Relaxed structures: MgZn2S3

In MgZn2S3, every S atom was replaced by O, Se or Te. Each began in the structure of MgZn2S3, and the atoms and the lattice relaxed within its symmetry.

MgZn2O3 (Cmc21), relaxed in r2SCAN:
{"group": "Cmc2_1", "cell": {"a": 9.732, "b": 5.619, "c": 5.182}, "sites": [["Mg", "4a", 0, 0.1684, 0.499], ["O", "4a", 0, 0.1637, 0.8795], ["O", "8b", 0.166, 0.3336, 0.38], ["Zn", "8b", 0.1668, 0.3324, 0.9968]]}

MgZn2Te3 (Cmc21), relaxed in r2SCAN:
{"group": "Cmc2_1", "cell": {"a": 13.215, "b": 7.627, "c": 7.214}, "sites": [["Mg", "4a", 0, 0.1696, 0.4991], ["Te", "4a", 0, 0.181, 0.1122], ["Te", "8b", 0.1735, 0.3395, 0.6298], ["Zn", "8b", 0.169, 0.336, 0.9984]]}

MgZn2Se3 (Cmc21), held on the lattice of MgZn2S3, relaxed in r2SCAN:
{"group": "Cmc2_1", "cell": {"a": 11.643, "b": 6.722, "c": 6.318}, "sites": [["Mg", "4a", 0, 0.1682, 0.5027], ["Se", "4a", 0, 0.1783, 0.1162], ["Se", "8b", 0.1721, 0.3385, 0.6269], ["Zn", "8b", 0.1682, 0.3351, 0.9975]]}

MgZn2Se3 (Cmc21), held on the lattice of MgZn2S3, relaxed in PBEsol:
{"group": "Cmc2_1", "cell": {"a": 11.59, "b": 6.693, "c": 6.283}, "sites": [["Mg", "4a", 0, 0.1677, 0.4959], ["Se", "4a", 0, 0.1803, 0.8841], ["Se", "8b", 0.1728, 0.3389, 0.3732], ["Zn", "8b", 0.1683, 0.3354, 0.0029]]}
